Relaxed structures: Ag2O

In Ag2O, every O atom was replaced by S or Se. Each began in the structure of Ag2O, and the atoms and the lattice relaxed within its symmetry.

Ag2O (Pn-3m), relaxed in PBE (CP2K):
{"group": "Pn-3m", "origin": 2, "cell": {"a": 4.829}, "sites": [["Ag", "4c", 0, 0, 0.5], ["O", "2a", 0.25, 0.25, 0.25]]}

Ag2S (Pn-3m), relaxed in LDA (VASP):
{"group": "Pn-3m", "origin": 2, "cell": {"a": 5.263}, "sites": [["Ag", "4c", 0, 0, 0.5], ["S", "2a", 0.25, 0.25, 0.25]]}

Ag2S (Pn-3m), relaxed in PBE+D3 (ABINIT) (doubtful):
{"group": "Pn-3m", "origin": 2, "cell": {"a": 5.375}, "sites": [["Ag", "4c", 0, 0, 0.5], ["S", "2a", 0.25, 0.25, 0.25]]}

Ag2S (Pn-3m), relaxed in PBE (CP2K):
{"group": "Pn-3m", "origin": 2, "cell": {"a": 5.468}, "sites": [["Ag", "4c", 0, 0, 0.5], ["S", "2a", 0.25, 0.25, 0.25]]}

Ag2Se (Pn-3m), unstable to distortion according to a learned potential, relaxed in LDA (VASP):
{"group": "Pn-3m", "origin": 2, "cell": {"a": 5.519}, "sites": [["Ag", "4c", 0, 0, 0.5], ["Se", "2a", 0.25, 0.25, 0.25]]}

Ag2Se (Pn-3m), unstable to distortion according to a learned potential, relaxed in PBE+D3 (ABINIT) (doubtful):
{"group": "Pn-3m", "origin": 2, "cell": {"a": 5.622}, "sites": [["Ag", "4c", 0, 0, 0.5], ["Se", "2a", 0.25, 0.25, 0.25]]}

Ag2Se (Pn-3m), unstable to distortion according to a learned potential, relaxed in PBE (CP2K):
{"group": "Pn-3m", "origin": 2, "cell": {"a": 5.751}, "sites": [["Ag", "4c", 0, 0, 0.5], ["Se", "2a", 0.25, 0.25, 0.25]]}
